Relaxed structures: Ga4Al3P3Sb4

The amount of Si in Ga4Al3P3Sb4 was varied, by putting it in place of one P atom (site 3 of 3) in cells of 56 and 28 atoms. In each cell the atoms and the lattice relaxed.

Ga4Al3P3Sb4 (R3m), relaxed in GAM (VASP):
{"group": "R3m", "cell": {"a": 4.209, "c": 72.424}, "sites": [["Al", "3a", 0, 0, 0.2895], ["Al", "3a", 0, 0, 0.4258], ["Al", "3a", 0, 0, 0.8532], ["Ga", "3a", 0, 0, 0.144], ["Ga", "3a", 0, 0, 0.5713], ["Ga", "3a", 0, 0, 0.7167], ["Ga", "3a", 0, 0, 0.9986], ["P", "3a", 0, 0, 0.3932], ["P", "3a", 0, 0, 0.8206], ["P", "3a", 0, 0, 0.9654], ["Sb", "3a", 0, 0, 0.1065], ["Sb", "3a", 0, 0, 0.2521], ["Sb", "3a", 0, 0, 0.534], ["Sb", "3a", 0, 0, 0.6792]]}

Ga4Al3P3Sb4 (R3m), relaxed in r2SCAN+D3(BJ) (our DFT code):
{"group": "R3m", "cell": {"a": 4.124, "c": 70.909}, "sites": [["Al", "3a", 0, 0, 0.1464], ["Al", "3a", 0, 0, 0.574], ["Al", "3a", 0, 0, 0.7106], ["Ga", "3a", 0, 0, 0.0013], ["Ga", "3a", 0, 0, 0.2836], ["Ga", "3a", 0, 0, 0.4287], ["Ga", "3a", 0, 0, 0.8561], ["P", "3a", 0, 0, 0.0346], ["P", "3a", 0, 0, 0.1797], ["P", "3a", 0, 0, 0.6073], ["Sb", "3a", 0, 0, 0.3208], ["Sb", "3a", 0, 0, 0.4655], ["Sb", "3a", 0, 0, 0.7481], ["Sb", "3a", 0, 0, 0.8932]]}

Ga4Al3P3Sb4 (R3m), relaxed in HSE06 (our DFT code):
{"group": "R3m", "cell": {"a": 4.146, "c": 71.222}, "sites": [["Al", "3a", 0, 0, 0.1462], ["Al", "3a", 0, 0, 0.5739], ["Al", "3a", 0, 0, 0.7108], ["Ga", "3a", 0, 0, 0.0013], ["Ga", "3a", 0, 0, 0.2838], ["Ga", "3a", 0, 0, 0.4286], ["Ga", "3a", 0, 0, 0.856], ["P", "3a", 0, 0, 0.0347], ["P", "3a", 0, 0, 0.1795], ["P", "3a", 0, 0, 0.6072], ["Sb", "3a", 0, 0, 0.3209], ["Sb", "3a", 0, 0, 0.4655], ["Sb", "3a", 0, 0, 0.7482], ["Sb", "3a", 0, 0, 0.8932]]}

Si substituting for P (site 3 of 3) in Ga4Al3P3Sb4 (R3m), 8.33% Si, relaxed in r2SCAN (our DFT code):
56
Lattice="-4.1346 -7.1691 -0.0009 -8.276 0.0039 -0.0009 4.1342 2.3869 -23.8571" pbc="T T T"
Ga -8.276 -4.778 -23.713
Ga -2.059 -1.189 -23.742
Ga 2.057 -1.191 -23.741
Ga -0.003 2.377 -23.741
P -4.139 -4.775 -21.376
P -6.204 -1.197 -21.376
P -2.076 -1.199 -21.375
Si -8.277 -4.779 -21.347
Al -6.206 -3.583 -20.739
Al -2.071 -3.585 -20.739
Al -4.14 -0.001 -20.739
Al -0.002 -0.001 -20.73
Sb -6.177 -3.566 -18.031
Sb -2.1 -3.569 -18.03
Sb -4.14 -0.034 -18.03
Sb -0.003 -0.002 -18.036
Ga 0 -2.403 -17.046
Ga -2.081 1.202 -17.046
Ga 2.078 1.2 -17.046
Ga -4.137 -2.388 -16.949
Sb -0.001 -2.391 -14.411
Sb -2.071 1.195 -14.411
Sb 2.066 1.193 -14.411
Sb -4.139 -2.39 -14.337
Al -8.274 -4.777 -13.381
Al -4.136 -4.795 -13.358
Al -6.221 -1.185 -13.358
Al -2.056 -1.187 -13.358
P -8.276 -4.778 -11.015
P -4.138 -4.787 -10.994
P -6.215 -1.19 -10.994
P -2.064 -1.192 -10.993
Ga -6.21 -3.585 -10.298
Ga -2.066 -3.587 -10.298
Ga -4.139 0.005 -10.298
Ga -0.001 -0.001 -10.273
Sb -6.212 -3.587 -7.655
Sb -2.065 -3.588 -7.655
Sb -4.14 0.006 -7.655
Sb -0.001 -0.001 -7.63
Al -4.136 -2.388 -6.659
Al -10.337 -5.968 -6.629
Al -6.207 -5.97 -6.628
Al -8.274 -2.39 -6.628
P -10.341 -5.97 -4.263
P -6.207 -5.972 -4.262
P -8.276 -2.39 -4.262
P -4.138 -2.389 -4.299
Ga -8.274 -4.777 -3.55
Ga -4.136 -4.765 -3.568
Ga -6.194 -1.2 -3.568
Ga -2.082 -1.202 -3.568
Sb -8.274 -4.777 -0.893
Sb -4.136 -4.789 -0.926
Sb -6.215 -1.188 -0.926
Sb -2.06 -1.19 -0.926

Si substituting for P (site 3 of 3) in Ga4Al3P3Sb4 (R3m), 8.33% Si, relaxed in r2SCAN+D3(BJ) (our DFT code):
56
Lattice="-4.1141 -7.1318 -0.0007 -8.2334 0.0029 -0.0007 4.114 2.3752 -23.7498" pbc="T T T"
Ga -8.233 -4.753 -23.603
Ga -2.048 -1.182 -23.634
Ga 2.046 -1.184 -23.633
Ga -0.002 2.364 -23.633
P -4.117 -4.75 -21.277
P -6.172 -1.191 -21.277
P -2.065 -1.192 -21.277
Si -8.234 -4.754 -21.246
Al -6.172 -3.564 -20.647
Al -2.062 -3.565 -20.647
Al -4.118 -0.003 -20.647
Al -0.002 -0.001 -20.639
Sb -6.143 -3.547 -17.954
Sb -2.09 -3.549 -17.953
Sb -4.119 -0.036 -17.953
Sb -0.002 -0.001 -17.96
Ga 0.001 -2.391 -16.971
Ga -2.07 1.196 -16.971
Ga 2.068 1.194 -16.971
Ga -4.115 -2.376 -16.867
Sb -4.117 -2.377 -14.27
Sb -0.001 -2.378 -14.35
Sb -2.06 1.188 -14.35
Sb 2.056 1.187 -14.35
Al -8.232 -4.753 -13.318
Al -4.115 -4.772 -13.294
Al -6.19 -1.178 -13.294
Al -2.043 -1.18 -13.294
P -8.233 -4.753 -10.962
P -4.116 -4.763 -10.94
P -6.183 -1.184 -10.94
P -2.053 -1.185 -10.939
Ga -6.178 -3.567 -10.253
Ga -2.055 -3.568 -10.253
Ga -4.118 0.004 -10.253
Ga -0.001 -0.001 -10.225
Sb -6.179 -3.568 -7.624
Sb -2.053 -3.569 -7.623
Sb -4.117 0.007 -7.623
Sb -0.001 -0.001 -7.595
Al -10.285 -5.938 -6.596
Al -6.177 -5.939 -6.596
Al -8.232 -2.38 -6.596
Al -4.115 -2.376 -6.628
P -4.116 -2.377 -4.277
P -10.288 -5.94 -4.239
P -6.176 -5.941 -4.239
P -8.233 -2.378 -4.239
Ga -4.115 -4.74 -3.554
Ga -6.162 -1.194 -3.554
Ga -2.071 -1.196 -3.554
Ga -8.232 -4.753 -3.534
Sb -8.232 -4.753 -0.89
Sb -4.115 -4.764 -0.925
Sb -6.184 -1.182 -0.925
Sb -2.049 -1.183 -0.925

Si substituting for P (site 3 of 3) in Ga4Al3P3Sb4 (R3m), 8.33% Si, relaxed in HSE06 (our DFT code):
56
Lattice="-4.1359 -7.1666 -0.0005 -8.2744 0.0015 -0.0005 4.1353 2.3875 -23.8812" pbc="T T T"
Ga -2.059 -1.189 -23.769
Ga 2.057 -1.19 -23.768
Ga -0.002 2.376 -23.768
Ga -8.276 -4.778 -23.744
Si -8.275 -4.778 -21.369
P -4.138 -4.772 -21.396
P -6.202 -1.197 -21.396
P -2.075 -1.198 -21.396
Al -6.204 -3.582 -20.761
Al -2.072 -3.583 -20.761
Al -4.139 -0.003 -20.761
Al -0.001 -0.001 -20.752
Sb -6.175 -3.565 -18.057
Sb -2.1 -3.566 -18.057
Sb -4.138 -0.036 -18.057
Sb -0.001 -0.001 -18.061
Ga 0.001 -2.402 -17.06
Ga -2.079 1.201 -17.06
Ga 2.079 1.201 -17.06
Ga -4.136 -2.388 -16.96
Sb -0.001 -2.389 -14.422
Sb -2.07 1.194 -14.422
Sb 2.066 1.193 -14.422
Sb -4.138 -2.389 -14.348
Al -8.274 -4.777 -13.393
Al -4.137 -4.794 -13.371
Al -6.22 -1.186 -13.371
Al -2.055 -1.187 -13.371
P -8.275 -4.777 -11.026
P -4.137 -4.785 -11.006
P -6.213 -1.19 -11.006
P -2.063 -1.191 -11.006
Ga -6.209 -3.585 -10.304
Ga -2.066 -3.585 -10.304
Ga -4.138 0.004 -10.304
Ga -0.001 0 -10.28
Sb -6.211 -3.586 -7.66
Sb -2.064 -3.586 -7.66
Sb -4.138 0.005 -7.66
Sb 0 0 -7.635
Al -4.137 -2.389 -6.664
Al -10.338 -5.968 -6.634
Al -6.208 -5.97 -6.634
Al -8.274 -2.392 -6.634
P -10.34 -5.97 -4.268
P -6.207 -5.97 -4.268
P -8.274 -2.39 -4.268
P -4.137 -2.388 -4.304
Ga -8.273 -4.777 -3.55
Ga -4.136 -4.763 -3.568
Ga -6.193 -1.2 -3.568
Ga -2.081 -1.201 -3.568
Sb -8.273 -4.777 -0.892
Sb -4.136 -4.787 -0.927
Sb -6.214 -1.189 -0.927
Sb -2.061 -1.19 -0.926

Si substituting for P (site 3 of 3) in Ga4Al3P3Sb4 (R3m), 16.7% Si, spin-polarized, relaxed in r2SCAN (our DFT code):
28
Lattice="2.0756 3.5883 -0.001 -4.1454 -0.0033 0.001 -2.0851 -1.2039 47.8554" pbc="T T T"
Ga -4.146 -0.004 0.101
Si -4.144 -0.003 2.48
Al -2.077 1.191 3.206
Sb -2.074 1.193 5.913
Ga -0.002 2.389 6.95
Sb -0.001 2.39 9.587
Al -4.149 -0.006 10.613
P -4.149 -0.005 12.984
Ga -2.076 1.192 13.68
Sb -2.076 1.192 16.331
Al -0.003 2.388 17.333
P -0.003 2.388 19.705
Ga -4.15 -0.006 20.401
Sb -4.15 -0.006 23.053
Ga -2.077 1.191 24.031
P -2.078 1.19 26.406
Al -0.005 2.387 27.074
Sb -0.005 2.387 29.747
Ga -4.155 -0.009 30.742
Sb -4.152 -0.007 33.364
Al -2.08 1.189 34.39
P -2.079 1.189 36.747
Ga -0.006 2.386 37.46
Sb -0.006 2.387 40.094
Al -4.155 -0.009 41.12
P -4.154 -0.008 43.476
Ga -2.081 1.189 44.194
Sb -2.081 1.188 46.836
